Crystal record: WMoCP (P-3m1)

WMoCP was derived from WMoCN (P-3m1; itself made from MoN by substitution) by replacing N by P.

We optimised the atoms and lattice with plane-wave PBEsol, keeping the symmetry. For comparison we relaxed it with the machine-learned potential PET-MAD-S 1.6 and r2SCAN.

Computing times, on virtual CPUs of a shared Intel Xeon (Granite Rapids) server
Method | k-points | One run
PBEsol | 15×15×3 | 36 s on 1 CPU
r2SCAN | 15×15×3 | 25 s on 1 CPU
PET-MAD-S 1.6 | n/a | under 1 s on 1 CPU
One run is the wall time to compute the 8-atom cell from scratch, at fixed geometry with those k-points, plus any analysis of its bands, orbitals and charges, which differs between methods.

The density of states is a broadened average over interpolated bands, and can be 20% or more from the value at the Fermi level itself. The formation energy's elemental references include diamond-cubic C and orthorhombic P.

Formation energy (eV/atom): PBEsol gives −0.267, r2SCAN gives −0.206
Volume per atom (Å³): PBEsol gives 12.12, PET-MAD-S 1.6 gives 12.33, r2SCAN gives 12.33
Bulk modulus (GPa): PBEsol gives 305, PET-MAD-S 1.6 gives 285
Density of states at E_F (states/eV per atom): PBEsol gives 0.41, r2SCAN gives 0.39
Shear modulus (GPa): PBEsol gives 189, PET-MAD-S 1.6 gives 169

It has no band gap in PBEsol, and the states at the Fermi level are mainly W d and Mo d.

At 0 K, PET-MAD-S 1.6 finds no imaginary vibration in a supercell of 32 atoms.

data_WMoCP
_symmetry_space_group_name_H-M 'P-3m1'
_symmetry_Int_Tables_number 164
_cell_length_a 3.022
_cell_length_b 3.022
_cell_length_c 12.259
_cell_angle_alpha 90
_cell_angle_beta 90
_cell_angle_gamma 120
loop_
_atom_site_label
_atom_site_fract_x
_atom_site_fract_y
_atom_site_fract_z
C1 0.6667 0.3333 0.3865
P1 0.6667 0.3333 0.1393
Mo1 0 0 0.2738
W1 0 0 0.5
W2 0 0 0